Relaxed structures: AlB2N3

In AlB2N3, every Al atom was replaced by Sc, In or Sb. Each began in the structure of AlB2N3, and the atoms and the lattice relaxed within its symmetry.

AlB2N3 (R-3c), unstable to distortion according to a learned potential, relaxed in rev-vdW-DF2 (VASP):
{"group": "R-3c", "cell": {"a": 4.699, "c": 19.424}, "sites": [["Al", "6a", 0, 0, 0.25], ["B", "12c", 0, 0, 0.0826], ["N", "18e", 0, 0.382, 0.75]]}

ScB2N3 (R-3c), unstable to distortion according to a learned potential, relaxed in rev-vdW-DF2 (VASP):
{"group": "R-3c", "cell": {"a": 4.874, "c": 17.505}, "sites": [["B", "12c", 0, 0, 0.0815], ["N", "18e", 0, 0.4226, 0.75], ["Sc", "6a", 0, 0, 0.25]]}

ScB2N3 (R-3c), held on the lattice of AlB2N3, relaxed in rev-vdW-DF2 (VASP):
{"group": "R-3c", "cell": {"a": 4.699, "c": 19.424}, "sites": [["B", "12c", 0, 0, 0.0822], ["N", "18e", 0, 0.4225, 0.75], ["Sc", "6a", 0, 0, 0.25]]}
